Relaxed structures: C2H4N4

In C2H4N4, every N atom was replaced by P, As, Sb or Bi. Each began in the structure of C2H4N4, and the atoms and the lattice relaxed within its symmetry.

C2H4N4 (Cc), relaxed in PBEsol+D3 (SIESTA):
{"group": "Cc", "cell": {"a": 4.537, "b": 12.446, "c": 6.757, "beta": 108.28}, "sites": [["C", "4a", 0.4125, 0.4507, 0.4594], ["C", "4a", 0.4845, 0.3338, 0.4844], ["H", "4a", 0.0299, 0.1977, 0.8405], ["H", "4a", 0.1973, 0.1799, 0.1217], ["H", "4a", 0.2835, 0.2873, 0.5048], ["H", "4a", 0.3452, 0.0272, 0.6753], ["N", "4a", 0.1052, 0.0316, 0.5546], ["N", "4a", 0.1509, 0.4975, 0.3352], ["N", "4a", 0.1889, 0.3942, 0.8583], ["N", "4a", 0.4639, 0.3728, 0.9913]]}

C2H4As4 (Cc), relaxed in PBEsol+D3 (SIESTA):
{"group": "Cc", "cell": {"a": 5.915, "b": 15.046, "c": 6.707, "beta": 93.89}, "sites": [["As", "4a", 0.2758, 0.4149, 0.2468], ["As", "4a", 0.2897, 0.4187, 0.7487], ["As", "4a", 0.3033, 0.0457, 0.9937], ["As", "4a", 0.4712, 0.1048, 0.4734], ["C", "4a", 0.0485, 0.2899, 0.4897], ["C", "4a", 0.0988, 0.3903, 0.4909], ["H", "4a", 0.207, 0.2481, 0.4925], ["H", "4a", 0.2493, 0.0608, 0.7654], ["H", "4a", 0.4414, 0.2298, 0.8508], ["H", "4a", 0.4531, 0.2307, 0.1225]]}

C2H4Bi4 (Cc), unstable to distortion according to a learned potential, relaxed in r2SCAN+D3(BJ) (VASP):
{"group": "Cc", "cell": {"a": 5.228, "b": 16.53, "c": 9.611, "beta": 93.5}, "sites": [["Bi", "4a", 0.0611, 0.4591, 0.4313], ["Bi", "4a", 0.1619, 0.0152, 0.1388], ["Bi", "4a", 0.2711, 0.3018, 0.7318], ["Bi", "4a", 0.2968, 0.3819, 0.0232], ["C", "4a", 0.3777, 0.3871, 0.5578], ["C", "4a", 0.4912, 0.3317, 0.4508], ["H", "4a", 0.0495, 0.1349, 0.859], ["H", "4a", 0.1632, 0.1999, 0.9942], ["H", "4a", 0.3549, 0.2849, 0.4118], ["H", "4a", 0.4344, 0.1671, 0.2268]]}

C2H4Bi4 (Cc), unstable to distortion according to a learned potential, relaxed in PBEsol+D3 (SIESTA):
{"group": "Cc", "cell": {"a": 5.123, "b": 16.25, "c": 9.387, "beta": 90.99}, "sites": [["Bi", "4a", 0.0682, 0.4698, 0.4293], ["Bi", "4a", 0.1548, 0.0097, 0.1484], ["Bi", "4a", 0.2314, 0.2992, 0.7257], ["Bi", "4a", 0.3017, 0.3687, 0.0336], ["C", "4a", 0.0051, 0.1632, 0.9473], ["C", "4a", 0.3725, 0.3909, 0.5576], ["H", "4a", 0.0784, 0.1267, 0.8529], ["H", "4a", 0.1817, 0.1966, 0.9935], ["H", "4a", 0.3681, 0.2882, 0.402], ["H", "4a", 0.3998, 0.1523, 0.2352]]}
